Relaxed structures: K3Bi

In K3Bi, one Bi atom in 8 was replaced by Si, Se or Sb. All runs used one cell of 32 atoms, in which the atoms and the lattice relaxed.

K3Bi (Fm-3m), relaxed in r2SCAN+D4:
{"group": "Fm-3m", "cell": {"a": 8.572}, "sites": [["Bi", "4b", 0, 0, 0.5], ["K", "4a", 0, 0, 0], ["K", "8c", 0.25, 0.25, 0.25]]}

K3Bi (Fm-3m), relaxed in r2SCANh:
{"group": "Fm-3m", "cell": {"a": 8.592}, "sites": [["Bi", "4b", 0, 0, 0.5], ["K", "4a", 0, 0, 0], ["K", "8c", 0.25, 0.25, 0.25]]}

K3Bi (Fm-3m), relaxed in HSE06:
{"group": "Fm-3m", "cell": {"a": 8.638}, "sites": [["Bi", "4b", 0, 0, 0.5], ["K", "4a", 0, 0, 0], ["K", "8c", 0.25, 0.25, 0.25]]}

Si substituting for Bi in K3Bi (Fm-3m), 1 in 8, spin-polarized, relaxed in r2SCAN:
{"group": "Fm-3m", "cell": {"a": 17.169}, "sites": [["Bi", "4a", 0, 0, 0], ["Bi", "24d", 0, 0.25, 0.25], ["K", "8c", 0.25, 0.25, 0.25], ["K", "24e", 0, 0, 0.2439], ["K", "32f", 0.1221, 0.1221, 0.3779], ["K", "32f", 0.1265, 0.1265, 0.1265], ["Si", "4b", 0, 0, 0.5]]}

Si substituting for Bi in K3Bi (Fm-3m), 1 in 8, spin-polarized, relaxed in PBEsol:
{"group": "Fm-3m", "cell": {"a": 17.085}, "sites": [["Bi", "4a", 0, 0, 0], ["Bi", "24d", 0, 0.25, 0.25], ["K", "8c", 0.25, 0.25, 0.25], ["K", "24e", 0, 0, 0.2422], ["K", "32f", 0.1224, 0.1224, 0.3776], ["K", "32f", 0.1267, 0.1267, 0.1267], ["Si", "4b", 0, 0, 0.5]]}

Si substituting for Bi in K3Bi (Fm-3m), 1 in 8, spin-polarized, relaxed in r2SCAN+D4:
{"group": "Fm-3m", "cell": {"a": 17.104}, "sites": [["Bi", "4a", 0, 0, 0], ["Bi", "24d", 0, 0.25, 0.25], ["K", "8c", 0.25, 0.25, 0.25], ["K", "24e", 0, 0, 0.2439], ["K", "32f", 0.1221, 0.1221, 0.3779], ["K", "32f", 0.1265, 0.1265, 0.1265], ["Si", "4b", 0, 0, 0.5]]}

Se substituting for Bi in K3Bi (Fm-3m), 1 in 8, relaxed in r2SCAN:
{"group": "Fm-3m", "cell": {"a": 17.202}, "sites": [["Bi", "4a", 0, 0, 0], ["Bi", "24d", 0, 0.25, 0.25], ["K", "8c", 0.25, 0.25, 0.25], ["K", "24e", 0, 0, 0.2277], ["K", "32f", 0.119, 0.119, 0.381], ["K", "32f", 0.1301, 0.1301, 0.1301], ["Se", "4b", 0, 0, 0.5]]}

Se substituting for Bi in K3Bi (Fm-3m), 1 in 8, relaxed in PBEsol:
{"group": "Fm-3m", "cell": {"a": 17.073}, "sites": [["Bi", "4a", 0, 0, 0], ["Bi", "24d", 0, 0.25, 0.25], ["K", "8c", 0.25, 0.25, 0.25], ["K", "24e", 0, 0, 0.2289], ["K", "32f", 0.1193, 0.1193, 0.3807], ["K", "32f", 0.13, 0.13, 0.13], ["Se", "4b", 0, 0, 0.5]]}

Se substituting for Bi in K3Bi (Fm-3m), 1 in 8, relaxed in r2SCAN+D4:
{"group": "Fm-3m", "cell": {"a": 17.133}, "sites": [["Bi", "4a", 0, 0, 0], ["Bi", "24d", 0, 0.25, 0.25], ["K", "8c", 0.25, 0.25, 0.25], ["K", "24e", 0, 0, 0.2281], ["K", "32f", 0.1192, 0.1192, 0.3808], ["K", "32f", 0.13, 0.13, 0.13], ["Se", "4b", 0, 0, 0.5]]}

Se substituting for Bi in K3Bi (Fm-3m), 1 in 8, relaxed in HSE06:
{"group": "Fm-3m", "cell": {"a": 17.282}, "sites": [["Bi", "4a", 0, 0, 0], ["Bi", "24d", 0, 0.25, 0.25], ["K", "8c", 0.25, 0.25, 0.25], ["K", "24e", 0, 0, 0.2274], ["K", "32f", 0.1191, 0.1191, 0.3809], ["K", "32f", 0.1303, 0.1303, 0.1303], ["Se", "4b", 0, 0, 0.5]]}

Sb substituting for Bi in K3Bi (Fm-3m), 1 in 8, relaxed in r2SCAN:
{"group": "Fm-3m", "cell": {"a": 17.17}, "sites": [["Bi", "4a", 0, 0, 0], ["Bi", "24d", 0, 0.25, 0.25], ["K", "8c", 0.25, 0.25, 0.25], ["K", "24e", 0, 0, 0.2494], ["K", "32f", 0.124, 0.124, 0.376], ["K", "32f", 0.1253, 0.1253, 0.1253], ["Sb", "4b", 0, 0, 0.5]]}

Sb substituting for Bi in K3Bi (Fm-3m), 1 in 8, relaxed in PBEsol:
{"group": "Fm-3m", "cell": {"a": 17.048}, "sites": [["Bi", "4a", 0, 0, 0], ["Bi", "24d", 0, 0.25, 0.25], ["K", "8c", 0.25, 0.25, 0.25], ["K", "24e", 0, 0, 0.2492], ["K", "32f", 0.1239, 0.1239, 0.3761], ["K", "32f", 0.1253, 0.1253, 0.1253], ["Sb", "4b", 0, 0, 0.5]]}

Sb substituting for Bi in K3Bi (Fm-3m), 1 in 8, relaxed in r2SCAN+D4:
{"group": "Fm-3m", "cell": {"a": 17.105}, "sites": [["Bi", "4a", 0, 0, 0], ["Bi", "24d", 0, 0.25, 0.25], ["K", "8c", 0.25, 0.25, 0.25], ["K", "24e", 0, 0, 0.2495], ["K", "32f", 0.124, 0.124, 0.376], ["K", "32f", 0.1253, 0.1253, 0.1253], ["Sb", "4b", 0, 0, 0.5]]}

Sb substituting for Bi in K3Bi (Fm-3m), 1 in 8, relaxed in r2SCANh:
{"group": "Fm-3m", "cell": {"a": 17.146}, "sites": [["Bi", "4a", 0, 0, 0], ["Bi", "24d", 0, 0.25, 0.25], ["K", "8c", 0.25, 0.25, 0.25], ["K", "24e", 0, 0, 0.2494], ["K", "32f", 0.124, 0.124, 0.376], ["K", "32f", 0.1253, 0.1253, 0.1253], ["Sb", "4b", 0, 0, 0.5]]}

Sb substituting for Bi in K3Bi (Fm-3m), 1 in 8, relaxed in HSE06:
{"group": "Fm-3m", "cell": {"a": 17.237}, "sites": [["Bi", "4a", 0, 0, 0], ["Bi", "24d", 0, 0.25, 0.25], ["K", "8c", 0.25, 0.25, 0.25], ["K", "24e", 0, 0, 0.2491], ["K", "32f", 0.1239, 0.1239, 0.3761], ["K", "32f", 0.1253, 0.1253, 0.1253], ["Sb", "4b", 0, 0, 0.5]]}
